Crystal record: MgZrZn2 (P4/mmm)

The starting structure is a calculated one from the Alexandria database (agm003183006).

r2SCAN: meta-GGA DFT (our DFT code), gave the structure
HSE06: hybrid DFT (our DFT code), at the r2SCAN geometry
PBEsol: plane-wave DFT (our DFT code), relaxed for itself
MACE-MPA-0: machine-learned potential, relaxed for itself

Computing times, on virtual CPUs of a shared AMD EPYC server
Method | k-points | One run
r2SCAN (our DFT code) | 13×13×6 | 39 s on 1 CPU
r2SCAN (VASP) | 13×13×6 | not given
PBEsol (our DFT code) | 13×13×6 | 28 s on 1 CPU
OFR2 (VASP) | 13×13×6 | not given
r2SCAN+SOC (our DFT code) | 13×13×6 | 58 s on 1 CPU
HSE06 (our DFT code) | 12×12×6 | 36 s on 6 CPUs
MACE-MPA-0 | n/a | under 1 s on 1 CPU
One run is the wall time to compute the 4-atom cell from scratch, at fixed geometry with those k-points, plus any analysis of its bands, orbitals and charges, which differs between methods.

The Fermi velocity is from interpolated bands, which at times puts it 10 to 20% too low. HSE06 tends to make a metal's bands too wide and its moments too large, so a GGA is often nearer to measurement. The density of states is a broadened average over interpolated bands, and can be 20% or more from the value at the Fermi level itself.

Property | r2SCAN | HSE06 | PBEsol | MACE-MPA-0
Formation energy (eV/atom) | −0.220 | n/a | −0.205 | −0.206
Volume per atom (Å³) | 17.68 | n/a | 17.33 | 17.80
Bulk modulus (GPa) | n/a | n/a | 81 | 66
Density of states at E_F (states/eV per atom) | 0.48 | 0.42 | 0.52 | n/a
Shear modulus (GPa) | n/a | n/a | 41 | 38
Debye temperature from elasticity (K) | n/a | n/a | 338 | 326
Highest phonon at Γ (cm⁻¹) | n/a | n/a | 242 | 219
Mean Fermi velocity (10⁵ m/s) | 5.5 | 6.1 | 5.1 | n/a

It has no band gap in r2SCAN, and the states at the Fermi level are mainly Zr d. It has none in HSE06 either.

At 0 K, PBEsol finds no imaginary vibration at the zone centre.

The crystal is tetragonal, P4/mmm (No. 123), with a = 3.135 Å, c = 7.197 Å. Its sites are Mg 1a (0, 0, 0); Zn 2h (1/2, 1/2, 0.239); Zr 1b (0, 0, 1/2).